Relaxed structures: Bi2Se2Te

A second layer was laid on a sheet of Bi2Se2Te, in different stackings. The atoms and the in-plane lattice relaxed, and the threefold axis kept the layers from sliding.

A sheet of Bi2Se2Te, two layers, turned 180°, Se over Se, relaxed in PBE+D3(BJ) (GPAW):
10
Lattice="-4.1952 0 0 2.0976 -3.6332 0 0 0 31.3009" pbc="T T F"
Se -2.098 -1.211 6.558
Bi 0 0 8.093
Te 0 -2.422 10.218
Bi -2.098 -1.211 12.338
Se 0 0 13.878
Se 0 0 17.423
Bi -2.098 -1.211 18.963
Te 0 -2.422 21.082
Bi 0 0 23.207
Se -2.098 -1.211 24.743

A sheet of Bi2Se2Te, two layers, turned 180°, Se over Te, relaxed in PBE+D3(BJ) (GPAW):
10
Lattice="-4.2044 0 0 2.1022 -3.6411 0 0 0 30.6009" pbc="T T F"
Se -2.102 -1.214 6.708
Bi 0 0 8.239
Te 0 -2.427 10.363
Bi -2.102 -1.214 12.481
Se 0 0 14.014
Se 0 -2.427 16.591
Bi 0 0 18.124
Te -2.102 -1.214 20.237
Bi 0 -2.427 22.36
Se 0 0 23.889
